Crystal record: Sc4Co7Ge6 (Im-3m)

The starting structure is Materials Project mp-1190179.

Method
VASP relaxed the atoms and the lattice in PBE, with PBE PAW potentials (Sc_sv, Co, Ge_d), a 520 eV cutoff, Gaussian smearing of 0.1 eV and 5×5×5 k-points along the computed cell's own vectors. The spins are collinear and spin–orbit coupling is left out, so no moment has an orbital part. An atom's moment is the part within a sphere round it, so the atoms' moments needn't add up to the cell's.

Computing times, on virtual CPUs of a shared Intel Xeon server
Method | k-points | Work | Runs | Total CPU time
PBE (VASP) | 5×5×5 | 1 cell of 17 atoms, relaxed | 4 | 86 min
A total includes any relaxation, mostly from another method's geometry, and further runs for band edges, spin states, other properties or references, whose cells and meshes can differ.

The PBE formation energy is against the pure elements, each relaxed by the same method, and has no fitted corrections. In a test on known compounds, such values lay typically 0.05 eV per atom from measured enthalpies, and over 0.18 in one case of ten. It doesn't show whether the crystal is stable against other compounds.

Structure
The crystal is cubic, Im-3m (No. 229), with a = 7.850 Å. These and the sites are of the conventional cell, and the computed one has 17 atoms.

Element | Site | Position | Spin moment in PBE (μB)
Sc | 8c | 1/4, 1/4, 1/4 | 0.00
Co | 12d | 0, 1/4, 1/2 | 0.00
Co | 2a | 0, 0, 0 | 0.00
Ge | 12e | 0, 0, 0.3172 | 0.00

Results
Net spin moment of the 17-atom cell: PBE gives 0.00 μB
Formation energy: PBE gives −0.607 eV/atom
Volume: PBE gives 14.23 Å³ per atom

In PBE the state given has no atom with a moment of 0.1 μB or more, and no gap or one of under 0.1 eV. Its spins started with sizes of 2.5 μB on Co. The crystal was first relaxed from a start with parallel spins, and two other patterns of signs were then tried at that geometry. Both ended with much the same moments as the first. An order that wasn't tried may lie lower. The relaxation kept the symmetry of the atoms and their starting spins. Any distortions of under 0.02 Å were then averaged out.